Relaxed structures: PbCdS2

Hydrostatic pressure was applied to PbCdS2. The atoms and the lattice relaxed at each pressure.

PbCdS2 (I4/mcm), at 1.5 GPa, relaxed in r2SCAN:
{"group": "I4/mcm", "cell": {"a": 7.215, "c": 6.824}, "sites": [["Cd", "4b", 0, 0.5, 0.25], ["Pb", "4a", 0, 0, 0.25], ["S", "8h", 0.1891, 0.3109, 0.5]]}

PbCdS2 (I4/mcm), at 1.5 GPa, relaxed in PBE:
{"group": "I4/mcm", "cell": {"a": 7.256, "c": 6.86}, "sites": [["Cd", "4b", 0, 0.5, 0.25], ["Pb", "4a", 0, 0, 0.25], ["S", "8h", 0.1893, 0.3107, 0.5]]}

PbCdS2 (I4/mcm), at 3 GPa, relaxed in r2SCAN:
{"group": "I4/mcm", "cell": {"a": 7.158, "c": 6.782}, "sites": [["Cd", "4b", 0, 0.5, 0.25], ["Pb", "4a", 0, 0, 0.25], ["S", "8h", 0.1904, 0.3096, 0.5]]}

PbCdS2 (I4/mcm), at 3 GPa, relaxed in PBE:
{"group": "I4/mcm", "cell": {"a": 7.193, "c": 6.814}, "sites": [["Cd", "4b", 0, 0.5, 0.25], ["Pb", "4a", 0, 0, 0.25], ["S", "8h", 0.1907, 0.3093, 0.5]]}

PbCdS2 (I4/mcm), at 4.5 GPa, relaxed in r2SCAN:
{"group": "I4/mcm", "cell": {"a": 7.107, "c": 6.743}, "sites": [["Cd", "4b", 0, 0.5, 0.25], ["Pb", "4a", 0, 0, 0.25], ["S", "8h", 0.1915, 0.3085, 0.5]]}

PbCdS2 (I4/mcm), at 4.5 GPa, relaxed in PBE:
{"group": "I4/mcm", "cell": {"a": 7.137, "c": 6.772}, "sites": [["Cd", "4b", 0, 0.5, 0.25], ["Pb", "4a", 0, 0, 0.25], ["S", "8h", 0.192, 0.308, 0.5]]}

PbCdS2 (I4/mcm), at 6 GPa, relaxed in r2SCAN:
{"group": "I4/mcm", "cell": {"a": 7.061, "c": 6.708}, "sites": [["Cd", "4b", 0, 0.5, 0.25], ["Pb", "4a", 0, 0, 0.25], ["S", "8h", 0.1926, 0.3074, 0.5]]}

PbCdS2 (I4/mcm), at 6 GPa, relaxed in PBE:
{"group": "I4/mcm", "cell": {"a": 7.086, "c": 6.733}, "sites": [["Cd", "4b", 0, 0.5, 0.25], ["Pb", "4a", 0, 0, 0.25], ["S", "8h", 0.1932, 0.3068, 0.5]]}
